Relaxed structures: TiNbN2

One point defect at a time was put into TiNbN2: N vacancy; Nb-on-Ti antisite. The perfect cell has 32 atoms. Its lattice was held, and the atoms relaxed.

A neutral N vacancy in TiNbN2 (I41/amd), 32-atom cell, relaxed in r2SCAN (VASP):
31
Lattice="4.3347 -4.3347 0 -4.3347 -4.3347 0 0 4.3347 -8.6509" pbc="T T T"
N -2.172 0 -8.607
N 2.172 0 -8.607
N -2.167 -2.167 -6.542
Nb 0 -2.169 -6.474
N 2.167 -2.167 -6.542
Ti -2.164 0 -6.473
N 0 0 -6.462
Ti 2.164 0 -6.473
Nb 0 2.169 -6.474
N 0 -4.335 -6.443
N -2.158 0 -4.37
N 2.158 0 -4.37
N 0 -6.508 -4.273
Ti 0 -4.335 -4.305
Nb -2.167 -2.167 -4.336
N 0 -2.161 -4.273
Nb 2.167 -2.167 -4.336
Ti 0 0 -4.277
Ti 0 -6.508 -2.16
Nb -2.096 -4.335 -2.166
Nb 2.096 -4.335 -2.166
Ti 0 -2.161 -2.16
N 0 0 -2.192
N -2.167 -2.167 -2.128
N 2.167 -2.167 -2.128
Nb 0 -4.335 -0.056
N 0 -6.502 -0.042
Ti -2.167 -2.167 0
N 0 -2.167 -0.042
Ti 2.167 -2.167 0
Nb 0 0 -0.024

A neutral N vacancy in TiNbN2 (I41/amd), 32-atom cell, relaxed in PBEsol (Quantum ESPRESSO):
31
Lattice="4.3013 -4.3013 0 -4.3013 -4.3013 0 0 4.3013 -8.5832" pbc="T T T"
N -2.151 0 -8.544
N 2.151 0 -8.544
N -2.151 -2.151 -6.484
N 2.151 -2.151 -6.484
N 0 -4.301 -6.399
Nb 0 -2.145 -6.431
Ti -2.144 0 -6.429
N 0 0 -6.4
Ti 2.144 0 -6.429
Nb 0 2.145 -6.431
Ti 0 -4.301 -4.316
Nb -2.151 -2.151 -4.295
Nb 2.151 -2.151 -4.295
N -2.151 0 -4.331
Ti 0 0 -4.263
N 2.151 0 -4.331
N 0 -6.45 -4.241
N 0 -2.152 -4.241
N 0 0 -2.183
Ti 0 -6.498 -2.143
Nb -2.125 -4.301 -2.145
Nb 2.125 -4.301 -2.145
N -2.151 -2.151 -2.109
N 2.151 -2.151 -2.109
Ti 0 -2.105 -2.143
N 0 -6.449 -0.047
Nb 0 -4.301 0
Ti -2.151 -2.151 -0.002
N 0 -2.153 -0.047
Ti 2.151 -2.151 -0.002
Nb 0 0 -0.01

A neutral Nb-on-Ti antisite in TiNbN2 (I41/amd), 32-atom cell, relaxed in r2SCAN (VASP):
{"group": "I-42m", "cell": {"a": 6.13, "c": 17.302}, "sites": [["N", "4e", 0, 0, 0.1216], ["N", "4e", 0, 0, 0.3738], ["N", "8h", 0, 0.5, 0.1279], ["N", "8i", 0.2445, 0.2445, 0.0034], ["N", "8i", 0.25, 0.25, 0.248], ["Nb", "2b", 0, 0, 0.5], ["Nb", "4c", 0, 0.5, 0], ["Nb", "4e", 0, 0, 0.2483], ["Nb", "8i", 0.2485, 0.2485, 0.8758], ["Ti", "2a", 0, 0, 0], ["Ti", "4d", 0, 0.5, 0.25], ["Ti", "8i", 0.2467, 0.2467, 0.1257]]}

A neutral Nb-on-Ti antisite in TiNbN2 (I41/amd), 32-atom cell, relaxed in PBEsol (Quantum ESPRESSO):
{"group": "I-42m", "cell": {"a": 6.083, "c": 17.166}, "sites": [["N", "4e", 0, 0, 0.1219], ["N", "4e", 0, 0, 0.3741], ["N", "8h", 0, 0.5, 0.1277], ["N", "8i", 0.2447, 0.2447, 0.9969], ["N", "8i", 0.25, 0.25, 0.7521], ["Nb", "2b", 0, 0, 0.5], ["Nb", "4c", 0, 0.5, 0], ["Nb", "4e", 0, 0, 0.2487], ["Nb", "8i", 0.2486, 0.2486, 0.1246], ["Ti", "2a", 0, 0, 0], ["Ti", "4d", 0, 0.5, 0.25], ["Ti", "8i", 0.2474, 0.2474, 0.8744]]}
